Relaxed structures: Ta2CN

Biaxial strain was applied to Ta2CN in the (100) plane. Positive strain is tensile. Indices refer to the conventional cell of the ordered crystal (P4/nmm). On the cubic axes of the simpler crystal in which C and N aren't told apart, (100) is of the type {110}. The atoms and the rest of the lattice relaxed, so that the only stress is the imposed one.

Ta2CN (P4/nmm), unstable to distortion according to a learned potential, relaxed in PBE (VASP):
{"group": "P4/nmm", "origin": 2, "cell": {"a": 3.142, "c": 8.942}, "sites": [["C", "2c", 0.25, 0.25, 0.8742], ["N", "2c", 0.25, 0.25, 0.3751], ["Ta", "2c", 0.25, 0.25, 0.1211], ["Ta", "2c", 0.25, 0.25, 0.6295]]}

Ta2CN (P4/nmm), +1% biaxial strain in the (100) plane, relaxed in PBE (VASP):
{"group": "Pmmn", "origin": 2, "cell": {"a": 3.118, "b": 3.174, "c": 9.032}, "sites": [["C", "2b", 0.25, 0.75, 0.1253], ["N", "2b", 0.25, 0.75, 0.6243], ["Ta", "2b", 0.25, 0.75, 0.3687], ["Ta", "2b", 0.25, 0.75, 0.8794]]}

Ta2CN (P4/nmm), +2% biaxial strain in the (100) plane, relaxed in PBE (VASP):
{"group": "Pmmn", "origin": 2, "cell": {"a": 3.097, "b": 3.205, "c": 9.122}, "sites": [["C", "2b", 0.25, 0.75, 0.1246], ["N", "2b", 0.25, 0.75, 0.6234], ["Ta", "2b", 0.25, 0.75, 0.3661], ["Ta", "2b", 0.25, 0.75, 0.8797]]}

Ta2CN (P4/nmm), +3% biaxial strain in the (100) plane, relaxed in PBE (VASP):
{"group": "Pmmn", "origin": 2, "cell": {"a": 3.077, "b": 3.237, "c": 9.211}, "sites": [["C", "2b", 0.25, 0.75, 0.1237], ["N", "2b", 0.25, 0.75, 0.6228], ["Ta", "2b", 0.25, 0.75, 0.3636], ["Ta", "2b", 0.25, 0.75, 0.8801]]}

Ta2CN (P4/nmm), +3% biaxial strain in the (100) plane, other dimensions held, relaxed in PBE (VASP):
{"group": "Pmmn", "origin": 2, "cell": {"a": 3.142, "b": 3.237, "c": 9.211}, "sites": [["C", "2b", 0.25, 0.75, 0.1241], ["N", "2b", 0.25, 0.75, 0.6234], ["Ta", "2b", 0.25, 0.75, 0.3638], ["Ta", "2b", 0.25, 0.75, 0.8806]]}
